Computed properties of Li4In2Al2Se3S5 (P1)

This crystal was built from Li2TlAlSe4 (I-4) by replacing 62.5% of the Se by S in an ordered pattern, then replacing Tl by In.

How was it computed?
We optimised the atoms and lattice with plane-wave PBEsol in GPAW. We then ran the hybrid HSE06 (VASP) on the result.

Computing times, on virtual CPUs of a shared AMD EPYC server
Method | k-points | One run
PBEsol (GPAW) | 4×4×4 | 3.4 min on 6 CPUs
r2SCAN (VASP) | 4×4×4 | not given
ωB97X (VASP) | 2×2×2 | not given
HSE06 (VASP) | 2×2×2 | not given
One run is the wall time to compute the 16-atom cell from scratch, at fixed geometry with those k-points, plus any analysis of its bands, orbitals and charges, which differs between methods.

The formation energy's elemental references include the S8 molecule.

Where are the atoms?
The crystal is triclinic (P1). Its primitive cell in fractional coordinates:
a, b, c = 6.753, 6.771, 8.129 Å; α, β, γ = 89.13°, 89.58°, 106.28°
Li 0.018 0.0056 0.9996
Li 0.5169 0.4811 0.5009
Li 0.9931 0.5054 0.2386
Li 0.4852 0.0122 0.7502
Al 0.0003 0.5021 0.7569
Al 0.4919 0.0024 0.25
S 0.651 0.3825 0.7546
S 0.1436 0.8834 0.2493
S 0.615 0.3501 0.2476
S 0.1137 0.8509 0.7536
S 0.1164 0.3792 0.987
Se 0.6276 0.892 0.007
Se 0.1278 0.3908 0.509
Se 0.6037 0.8678 0.4948
In 0.497 0.4988 0.9992
In 0.9989 0.9959 0.5014

What does the calculation predict?
Method | Band gap (eV) | Formation energy (eV/atom) | Volume per atom (Å³)
PBEsol | 2.53 | −1.051 | 22.29
HSE06 | 3.68 | n/a | n/a

In PBEsol the gap is direct; the valence edge is mainly Se p and S p. ωB97X typically makes a semiconductor's gap 4.2 eV too wide. The hybrid ωB97X in the program VASP disagrees on the band gap, giving 8.13 eV.

What is known of its stability?
At 0 K, the machine-learned potential PET-MAD-S 1.6+D3(BJ) finds no imaginary vibration in a supercell of 64 atoms.